Cu5CrF8 (R-3m)

The starting structure is that of Li5CuF8 (R-3m), with Cu replaced by Cr, and Li replaced by Cu.

Method
VASP relaxed the atoms and the lattice in PBE+U, with PBE PAW potentials (F, Cr_pv, Cu), a 520 eV cutoff, Gaussian smearing of 0.05 eV, U = 3.7 eV on Cr d and 5×5×5 k-points along the computed cell's own vectors. r2SCAN was run once at that geometry, with no U, from the same starting spins. Its potential for Cr has the 3p shell in the core. The spins are collinear and spin–orbit coupling is left out, so no moment has an orbital part. An atom's moment is the part within a sphere round it, so the atoms' moments needn't add up to the cell's. In a test, such moments on V to Ni lay typically 0.2 to 0.4 μB from measured ordered moments. In a test, a search of spin orders like the one below ended with antiparallel spins for three in four known antiferromagnets, and with parallel ones for seven in eight ferromagnets.

Computing times, on virtual CPUs of a shared Intel Xeon server
Method | k-points | Work | Runs | Total CPU time
PBE+U (VASP) | 5×5×5 | 1 cell of 14 atoms, relaxed | 7 | 5.7 h
r2SCAN (VASP) | 5×5×5 | 1 cell of 14 atoms, fixed geometry | 1 | 83 min
A total includes any relaxation, mostly from another method's geometry, and further runs for band edges, spin states, other properties or references, whose cells and meshes can differ.

A machine-learned potential finds that the relaxed structure, once disturbed, distorts and gains about 48 meV per atom or more. The atoms moved far, or the cell changed much in shape, as it relaxed. So its bonds may not be those of the starting structure. The PBE+U formation energy is against the pure elements, each relaxed by the same method but with no U on Cr. It includes the fitted corrections of Wang et al. (2021) that the Materials Project uses: −0.462 eV for each F and −1.999 eV for each Cr. In a test on known compounds, such values lay typically 0.05 eV per atom from measured enthalpies, and over 0.18 in one case of ten. It doesn't show whether the crystal is stable against other compounds.

Structure
The crystal is trigonal, R-3m (No. 166, hexagonal axes), with a = 5.987 Å, c = 18.990 Å. These and the sites are of the conventional cell, and the computed one has 14 atoms.

Element | Site | Position | Spin moment in PBE+U (μB) | Spin moment in r2SCAN (μB)
F | 18h | 0.1833, 0.3665, 0.1038 | 0.00 | 0.01
F | 6c | 0, 0, 0.2864 | 0.00 | 0.00
Cr | 3b | 0, 0, 1/2 | 2.98 | 2.92
Cu | 6c | 0, 0, 0.0649 | −0.02 | −0.02
Cu | 9e | 0, 1/2, 0 | −0.01 | −0.01

Results
Net spin moment of the 14-atom cell: PBE+U gives 3.00 μB, r2SCAN gives 3.00 μB
Formation energy: PBE+U gives −1.669 eV/atom
Volume: PBE+U gives 14.04 Å³ per atom

In PBE+U the state given has parallel spins, and a gap at the computed k-points. Its spins started with sizes of 4 μB on Cr and 1 μB on Cu. The crystal was first relaxed from a start with parallel spins, and two other patterns of signs were then tried at that geometry. The first state is the one given. The nearest other had antiparallel spins that cancel, and lay within 1 meV per atom of Cr of it, above or below. So small a difference leaves the true order open. The relaxation kept the symmetry of the atoms and their starting spins. Any distortions of under 0.02 Å were then averaged out.